Relaxed structures: MnV

In MnV, every V atom was replaced by Li or Pd. Each began in the structure of MnV, and the atoms and the lattice relaxed within its symmetry.

MnLi (Pm-3m), spin-polarized, not the ground state, relaxed in PBEsol (VASP):
{"group": "Pm-3m", "cell": {"a": 3.025}, "sites": [["Li", "1b", 0.5, 0.5, 0.5], ["Mn", "1a", 0, 0, 0]]}

MnLi (Pm-3m), spin-polarized, not the ground state, relaxed in PBE (GPAW):
{"group": "Pm-3m", "cell": {"a": 3.089}, "sites": [["Li", "1b", 0.5, 0.5, 0.5], ["Mn", "1a", 0, 0, 0]]}

MnLi (Pm-3m), spin-polarized, not the ground state, relaxed in r2SCAN (VASP):
{"group": "Pm-3m", "cell": {"a": 3.197}, "sites": [["Li", "1b", 0.5, 0.5, 0.5], ["Mn", "1a", 0, 0, 0]]}

MnLi (Pm-3m), held on the lattice of MnV, spin-polarized, relaxed in PBEsol (VASP):
{"group": "Pm-3m", "cell": {"a": 2.838}, "sites": [["Li", "1b", 0.5, 0.5, 0.5], ["Mn", "1a", 0, 0, 0]]}

MnLi (Pm-3m), held on the lattice of MnV, spin-polarized, relaxed in PBE (GPAW):
{"group": "Pm-3m", "cell": {"a": 2.879}, "sites": [["Li", "1b", 0.5, 0.5, 0.5], ["Mn", "1a", 0, 0, 0]]}

MnLi (Pm-3m), held on the lattice of MnV, spin-polarized, relaxed in r2SCAN (VASP):
{"group": "Pm-3m", "cell": {"a": 2.854}, "sites": [["Li", "1b", 0.5, 0.5, 0.5], ["Mn", "1a", 0, 0, 0]]}
